Trigonal La2PdAuO6 from first principles

La2PdAuO6 was derived from La2PdCuO6 (R-3) by replacing Cu by Au.

The geometry is from r2SCAN (VASP, 520 eV cutoff) under symmetry constraints. Values from PBEsol (VASP) and the machine-learned potential SevenNet-l3i5 follow a separate relaxation.

Computing times, on virtual CPUs of a shared Intel Xeon server
Method | k-points | One run
r2SCAN (VASP) | 7×7×7 | not given
PBEsol (VASP) | 7×7×7 | not given
SevenNet-l3i5 | n/a | 1 s on 1 CPU
PBEsol+DMFT (w2dynamics) | 8×8×8 | 7.3 min on 8 CPUs
One run is the wall time to compute the 10-atom cell from scratch, at fixed geometry with those k-points, plus any analysis of its bands, orbitals and charges, which differs between methods. DMFT's k-points and times are for primitive cells, which can have fewer atoms, and one run covers its bands and all the iterations of its loop.

A machine-learned potential finds that this structure, once disturbed, distorts and gains at least 62 meV per atom. The density of states is a broadened average over interpolated bands, and can be 20% or more from the value at the Fermi level itself.

Formation energy (eV/atom): r2SCAN gives −2.019, PBEsol gives −1.884, SevenNet-l3i5 gives −1.792
Volume per atom (Å³): r2SCAN gives 13.44, PBEsol gives 13.17, SevenNet-l3i5 gives 14.05
Density of states at E_F (states/eV per atom): r2SCAN gives 0.35, PBEsol gives 0.41

It has no band gap in r2SCAN, and the states at the Fermi level are mainly Au d and O p. The hybrid HSE06 in the program VASP has no result, as it failed a test of convergence. Dynamical mean-field theory (PBEsol+DMFT in w2dynamics; U = 5.2 eV and J = 0.7 eV on Pd d; a static U of 8 eV on O p; no 4f states) describes the paramagnet at 600 K. Such results depend on U and J, and some true Mott insulators stay metals. The paramagnet is a Fermi liquid. It has a mass enhancement of 1.0 and no large unscreened d moment.

At 0 K, SevenNet-l3i5 finds it unstable against strain.

The crystal is trigonal (R-3). Its primitive cell in POSCAR format:
La2PdAuO6
1.0
2.9536 -1.7053 4.449
0 3.4105 4.449
-2.9536 -1.7053 4.449
O Au Pd La
6 1 1 2
Direct
0.7271 0.1609 0.3547
0.2729 0.8391 0.6453
0.3547 0.7271 0.1609
0.6453 0.2729 0.8391
0.1609 0.3547 0.7271
0.8391 0.6453 0.2729
0 0 0
0.5 0.5 0.5
0.2566 0.2566 0.2566
0.7434 0.7434 0.7434